Crystal record: YGaCu2O4 (Imm2)

YGaCu2O4 was modelled from YCuO2 (P63/mmc) by replacing 50% of the Y by Ga in an ordered pattern.

Method
VASP relaxed the cell in r2SCAN, with PBE PAW potentials (O, Cu, Ga_d, Y_sv), a 520 eV cutoff, Gaussian smearing of 0.02 eV. That geometry also served for G0W0@PBEsol (VASP). A copy was also relaxed with PBEsol (Quantum ESPRESSO).

Computing times, on virtual CPUs of a shared Intel Xeon server
Method | k-points | One run
r2SCAN (VASP) | 7×7×7 | not given
PBEsol (Quantum ESPRESSO) | 7×7×7 | 4.3 min on 16 CPUs
HSE06 (VASP) | 4×4×4 | not given
G0W0@PBEsol (VASP) | 3×3×3 | not given
One run is the wall time to compute the 16-atom cell from scratch, at fixed geometry with those k-points, plus any analysis of its bands, orbitals and charges, which differs between methods.

The G0W0@PBEsol gap is rough, as its basis and k-mesh aren't fully converged.

Properties
Property | r2SCAN | G0W0@PBEsol | PBEsol
Band gap (eV) | 1.51 | 2.31 | 1.24
Formation energy (eV/atom) | −1.996 | n/a | −1.819
Volume per atom (Å³) | 13.15 | n/a | 12.99
Harmonic-mean electron mass (m_e) | 0.640 | n/a | n/a
Harmonic-mean hole mass (m_e) | 3.72 | n/a | n/a

In r2SCAN the gap is indirect; the valence edge is mainly Cu d; the conduction edge is mainly Cu d and Ga s.

Stability
At 0 K, the machine-learned potential SevenNet-l3i5 finds a vibration that is very soft or unstable. Its r2SCAN energy of mixing from YCuO2 and GaCuO2 in the P63/mmc structure is +93 meV/atom.

Structure
data_YGaCu2O4
_symmetry_space_group_name_H-M 'Imm2'
_symmetry_Int_Tables_number 44
_cell_length_a 3.27
_cell_length_b 22.766
_cell_length_c 5.654
_cell_angle_alpha 90
_cell_angle_beta 90
_cell_angle_gamma 90
loop_
_atom_site_label
_atom_site_fract_x
_atom_site_fract_y
_atom_site_fract_z
O1 0 0.4195 0.7034
O2 0 0.0805 0.6375
O3 0 0.3305 0.3008
O4 0 0.1703 0.3581
Cu1 0.5 0 0.2229
Cu2 0 0 0.6248
Cu3 0 0.2502 0.3283
Ga1 0 0.3736 0.9995
Y1 0 0.1237 0.9987